Computed properties of Bi2In2Ga2Se9 (C2/m)

This crystal was built from Bi2In2Sb2Te9 (C2/m; itself made from Sb2Te3 by substitution) by replacing Te by Se, then replacing Sb by Ga.

Method
We optimised the atoms and lattice with plane-wave HSE06+D3 in VASP, keeping the symmetry. For comparison we relaxed it with r2SCAN+D3(BJ) (VASP).

Computing times, on virtual CPUs of a shared Intel Xeon server
Method | k-points | One run
HSE06+D3 (VASP) | 3×2×3 | 22 min on 16 CPUs
r2SCAN+D3(BJ) (VASP) | 6×3×6 | 4.2 min on 8 CPUs
r2SCAN+D4 (VASP) | 6×3×6 | 6.8 min on 6 CPUs
mTASK (VASP) | 6×3×6 | 25 min on 4 CPUs
Hartree-Fock (VASP) | 3×2×3 | 14 min on 16 CPUs
One run is the wall time to compute the 15-atom cell from scratch, at fixed geometry with those k-points, plus any analysis of its bands, orbitals and charges, which differs between methods. Semilocal runs correct the energies, forces and stresses of HSE06+D3 (VASP) for a coarse k-mesh, and a single run's time leaves them out.

A machine-learned potential finds that this structure, once disturbed, distorts and gains at least 24 meV per atom. Spin-orbit coupling is left out of the properties listed below, though the crystal holds Bi. HSE06+D3 (VASP): In tests on layered crystals, this functional mostly had a layer's own lattice within 1%, but put the layers 2 to 3% too far apart. The HSE06+D3 k-mesh is coarse, which can put its gap about 0.1 eV off. A review of the runs doubts the band gap, as the cell's symmetry or starting geometry may have kept it from a lower structure.

Structure
data_Bi2In2Ga2Se9
_symmetry_space_group_name_H-M 'C2/m'
_symmetry_Int_Tables_number 12
_cell_length_a 20.475
_cell_length_b 3.945
_cell_length_c 9.909
_cell_angle_alpha 90
_cell_angle_beta 105.39
_cell_angle_gamma 90
loop_
_atom_site_label
_atom_site_fract_x
_atom_site_fract_y
_atom_site_fract_z
In1 0.6266 0 0.1925
Ga1 0.0346 0 0.8136
Se1 0.4349 0 0.3249
Se2 0.2413 0 0.6525
Se3 0.8512 0 0
Se4 0.0845 0 0.3282
Se5 0 0.5 0
Bi1 0.3007 0 0.192

Stability
At 0 K, the machine-learned potential PET-OMat-S+D3(BJ) finds it unstable, with imaginary vibration at the zone centre (down to 99i cm⁻¹).

Properties
Method | Band gap (eV) | Formation energy (eV/atom) | Volume per atom (Å³)
HSE06+D3 | 0.62 | n/a | 25.72
r2SCAN+D3(BJ) | 0.30 | −0.528 | 25.52

In HSE06+D3 the gap is indirect. Hartree-Fock typically makes a semiconductor's gap 5.9 eV too wide. Hartree-Fock in the program VASP disagrees on the band gap, giving 5.27 eV. Rev-vdW-DF2 in the program Quantum ESPRESSO disagrees on the band gap, giving 0.04 eV.